Relaxed structures: La6Sb2AsTe3

One point defect at a time was put into La6Sb2AsTe3: As-on-Sb antisite; Te-on-Sb antisite; Te vacancy (site 2 of 2). The perfect cell has 36 atoms. Its lattice was held, and the atoms relaxed.

A neutral As-on-Sb antisite in La6Sb2AsTe3 (P-1), 36-atom cell, relaxed in r2SCAN:
36
Lattice="2.1704 -4.5598 -8.9247 7.8278 -2.2777 8.9144 -9.9997 -6.8396 0.0088" pbc="T T T"
Te -1.567 -6.841 -7.443
Sb -5.227 -9.124 -5.949
La -2.115 -9.212 -5.091
Te 1.134 -4.557 -4.448
La -5.723 -6.846 -3.755
La 4.399 -4.559 -3.727
As -2.591 -11.398 -2.962
Sb -2.597 -6.848 -2.972
La 0.377 -11.397 -2.084
La 0.481 -6.847 -2.058
La 0.479 -2.27 -2.053
Te -6.262 -9.121 -1.47
Te 3.738 -6.834 -1.472
La -2.963 -9.209 -0.819
La 7.03 -6.745 -0.809
La -2.99 -4.563 -0.746
As -0.004 -9.122 -0.011
As 9.99 -6.835 -0.016
As -0.007 -4.558 -0.003
La 2.972 -9.125 0.738
La -7.029 -6.837 0.749
La 2.977 -4.552 0.748
Te -3.735 -6.87 1.45
Te 6.254 -4.524 1.504
La -0.49 -11.401 2.037
La -0.488 -6.85 2.037
La -0.488 -2.268 2.045
Sb 2.604 -6.839 2.966
Sb 2.599 -2.273 2.971
La 5.745 -6.833 3.758
La -4.29 -9.028 3.851
Te -1.087 -4.564 4.449
Te -1.087 -9.116 4.458
La 2.103 -4.554 5.165
Sb 5.225 -4.548 5.959
Te 1.52 -6.84 7.43

A neutral As-on-Sb antisite in La6Sb2AsTe3 (P-1), 36-atom cell, relaxed in PBEsol:
36
Lattice="2.1207 -4.4918 -8.7793 7.709 -2.2421 8.783 -9.8339 -6.74 -0.0055" pbc="T T T"
Te -1.562 -6.741 -7.328
Sb -5.152 -8.99 -5.86
La -2.08 -9.076 -5.031
Te 1.115 -4.489 -4.374
La -5.641 -6.745 -3.692
La 4.312 -4.491 -3.65
As -2.551 -11.229 -2.917
Sb -2.556 -6.748 -2.933
La 0.384 -11.227 -2.065
La 0.486 -6.744 -2.037
La 0.484 -2.237 -2.032
Te -6.155 -8.985 -1.453
Te 3.678 -6.733 -1.441
La -2.933 -9.068 -0.805
La 6.892 -6.646 -0.774
La -2.96 -4.497 -0.734
As -0.007 -8.988 -0.011
As 9.82 -6.73 -0.002
As -0.009 -4.491 -0.004
La 2.934 -8.989 0.725
La -6.899 -6.737 0.72
La 2.941 -4.484 0.733
Te -3.68 -6.774 1.414
Te 6.142 -4.45 1.491
La -0.495 -11.23 2.022
La -0.492 -6.748 2.017
La -0.493 -2.236 2.024
Sb 2.564 -6.736 2.925
Sb 2.556 -2.239 2.928
La 5.664 -6.729 3.697
La -4.208 -8.895 3.772
Te -1.063 -8.982 4.385
Te -1.062 -4.495 4.375
La 2.066 -4.485 5.096
Sb 5.147 -4.478 5.871
Te 1.509 -6.738 7.314

A neutral Te-on-Sb antisite in La6Sb2AsTe3 (P-1), 36-atom cell, relaxed in r2SCAN:
36
Lattice="2.1704 -4.5598 -8.9247 7.8278 -2.2777 8.9144 -9.9997 -6.8396 0.0088" pbc="T T T"
Te -1.569 -6.838 -7.451
Sb -5.225 -9.123 -5.945
La -2.099 -9.085 -5.189
Te 1.072 -4.56 -4.465
La -5.734 -6.841 -3.756
La 4.218 -4.559 -3.784
Te -2.606 -11.398 -2.973
Sb -2.602 -6.847 -2.969
La 0.51 -11.398 -2.019
La 0.484 -6.84 -2.039
La 0.486 -2.277 -2.04
Te -6.249 -9.124 -1.469
Te 3.748 -6.833 -1.48
La -2.957 -9.093 -0.716
La 7.042 -6.863 -0.728
La -2.959 -4.563 -0.744
As -0.001 -9.119 -0.003
As 0.002 -4.559 -0.001
La 2.96 -9.117 0.74
La -7.038 -6.84 0.749
La 2.963 -4.557 0.743
Te -3.743 -6.835 1.486
Te 6.26 -4.565 1.456
La -0.481 -11.395 2.042
La -0.482 -6.842 2.037
La -0.478 -2.279 2.041
Sb 2.597 -6.837 2.967
Sb 2.605 -2.276 2.972
La -4.268 -9.152 3.732
La 5.721 -6.836 3.756
Te -1.094 -9.11 4.466
Te -1.093 -4.566 4.466
La 2.095 -4.559 5.159
Sb 5.228 -4.551 5.947
Te 1.575 -6.837 7.45
As -2.172 -9.116 8.921

A neutral Te-on-Sb antisite in La6Sb2AsTe3 (P-1), 36-atom cell, relaxed in PBEsol:
36
Lattice="2.1207 -4.4918 -8.7793 7.709 -2.2421 8.783 -9.8339 -6.74 -0.0055" pbc="T T T"
Te -1.563 -6.737 -7.337
Sb -5.151 -8.988 -5.856
La -2.066 -8.959 -5.117
Te 1.049 -4.492 -4.392
La -5.651 -6.74 -3.691
La 4.145 -4.49 -3.7
Te -2.565 -11.229 -2.931
Sb -2.561 -6.745 -2.927
La 0.506 -11.228 -2.007
La 0.488 -6.738 -2.021
La 0.492 -2.244 -2.023
Te -6.141 -8.988 -1.451
Te 3.689 -6.732 -1.447
La -2.929 -8.966 -0.709
La 6.903 -6.753 -0.706
La -2.929 -4.495 -0.73
As -0.003 -8.985 -0.003
As 0 -4.491 -0.001
La 2.926 -8.98 0.726
La -6.904 -6.74 0.721
La 2.93 -4.488 0.729
Te -3.688 -6.735 1.449
Te 6.147 -4.495 1.443
La -0.49 -11.226 2.024
La -0.489 -6.741 2.019
La -0.485 -2.246 2.023
Sb 2.554 -6.735 2.925
Sb 2.562 -2.242 2.93
La -4.187 -9.008 3.66
La 5.637 -6.733 3.691
Te -1.069 -8.976 4.392
Te -1.067 -4.497 4.391
La 2.06 -4.491 5.092
Sb 5.151 -4.483 5.858
Te 1.566 -6.735 7.336
As -2.126 -8.98 8.776

A neutral Te vacancy (site 2 of 2) in La6Sb2AsTe3 (P-1), 36-atom cell, relaxed in r2SCAN:
35
Lattice="2.1704 -4.5598 -8.9247 7.8278 -2.2777 8.9144 -9.9997 -6.8396 0.0088" pbc="T T T"
Te -1.562 -6.863 -7.456
Sb -5.218 -9.128 -5.955
La -2.096 -9.126 -5.173
Te 1.079 -4.56 -4.467
La -5.734 -6.844 -3.757
La 4.275 -4.554 -3.762
Sb -2.598 -6.865 -2.99
Sb -2.599 -11.369 -2.942
La 0.492 -11.393 -2.052
La 0.477 -6.844 -2.052
La 0.497 -2.274 -2.059
Te -6.247 -9.108 -1.455
Te 3.738 -6.836 -1.475
La -2.97 -4.575 -0.758
La -2.973 -9.103 -0.722
La 7.029 -6.83 -0.731
As -0.001 -9.114 0.003
As -9.986 -6.841 0.014
As 0.001 -4.559 -0.001
La 2.979 -9.131 0.737
La -7.053 -6.838 0.745
La 2.98 -4.548 0.742
Te 6.263 -4.535 1.481
La -0.507 -6.84 2.035
La -0.485 -11.384 2.052
La -0.483 -2.291 2.051
Sb 2.563 -6.838 2.949
Sb 2.611 -2.272 2.965
La 5.716 -6.843 3.731
La -4.272 -9.115 3.792
Te -1.091 -9.104 4.454
Te -1.09 -4.569 4.453
La 2.091 -4.562 5.164
Sb 5.233 -4.562 5.954
Te 1.581 -6.852 7.454

A neutral Te vacancy (site 2 of 2) in La6Sb2AsTe3 (P-1), 36-atom cell, relaxed in PBEsol:
35
Lattice="2.1207 -4.4918 -8.7793 7.709 -2.2421 8.783 -9.8339 -6.74 -0.0055" pbc="T T T"
Te -1.556 -6.764 -7.343
Sb -5.144 -8.993 -5.865
La -2.065 -8.995 -5.106
Te 1.05 -4.492 -4.399
La -5.655 -6.743 -3.691
La 4.184 -4.485 -3.683
Sb -2.553 -6.769 -2.953
Sb -2.565 -11.196 -2.893
La 0.496 -11.223 -2.034
La 0.489 -6.743 -2.037
La 0.504 -2.241 -2.04
Te -6.137 -8.974 -1.438
Te 3.685 -6.733 -1.441
La -2.933 -4.506 -0.751
La -2.939 -8.968 -0.706
La 6.894 -6.727 -0.698
As -0.005 -8.976 0.001
As -9.819 -6.741 -0.002
As -0.002 -4.495 -0.003
La 2.943 -8.995 0.721
La -6.927 -6.738 0.717
La 2.944 -4.479 0.727
Te 6.15 -4.463 1.468
La -0.493 -11.214 2.032
La -0.501 -6.738 2.014
La -0.489 -2.259 2.03
Sb 2.519 -6.737 2.908
Sb 2.568 -2.238 2.925
La -4.194 -8.978 3.722
La 5.63 -6.741 3.664
Te -1.069 -8.968 4.381
Te -1.068 -4.502 4.378
La 2.05 -4.493 5.098
Sb 5.154 -4.493 5.865
Te 1.572 -6.75 7.339
